Relaxed structures: AlInGa2S6

Shear strain was applied to AlInGa2S6 between [0001] and [1-100]. The strain is the decrease of the right angle between them, in hundredths of a radian. Only the atoms relaxed in the strained cells.

AlInGa2S6 (R3), +1.8% shear strain between [0001] and [1-100], relaxed in PBEsol (VASP):
10
Lattice="-5.5603 3.537 0 -5.6087 -1.8441 -3.1067 -5.6087 -1.8441 3.1067" pbc="T T T"
S -6.949 0.065 -2.127
S -9.839 -1.76 -1.305
S -9.804 1.865 -0.79
In -14.426 -0.14 0.003
Ga -10.916 -0.087 -0.004
Al -5.842 -0.058 0.001
Ga -2.347 -0.006 0
S -6.981 -1.961 0.943
S -6.95 1.711 1.174
S -9.835 -0.387 2.106

AlInGa2S6 (R3), +3.6% shear strain between [0001] and [1-100], relaxed in PBEsol (VASP):
10
Lattice="-5.5281 3.4866 0 -5.6249 -1.8944 -3.1067 -5.6249 -1.8944 3.1067" pbc="T T T"
S -6.938 0 -2.132
S -9.852 -1.85 -1.306
S -9.783 1.765 -0.787
In -14.43 -0.281 0.006
Ga -10.914 -0.173 -0.008
Al -5.843 -0.115 0.002
Ga -2.341 -0.01 0.001
S -7.003 -2.018 0.937
S -6.941 1.65 1.174
S -9.845 -0.479 2.114

AlInGa2S6 (R3), +5.4% shear strain between [0001] and [1-100], relaxed in PBEsol (VASP):
10
Lattice="-5.4958 3.4362 0 -5.641 -1.9448 -3.1067 -5.641 -1.9448 3.1067" pbc="T T T"
S -6.928 -0.064 -2.137
S -9.866 -1.94 -1.305
S -9.763 1.663 -0.783
In -14.438 -0.422 0.009
Ga -10.912 -0.26 -0.014
Al -5.842 -0.172 0.004
Ga -2.329 -0.014 0.001
S -7.024 -2.075 0.931
S -6.933 1.589 1.173
S -9.853 -0.572 2.121
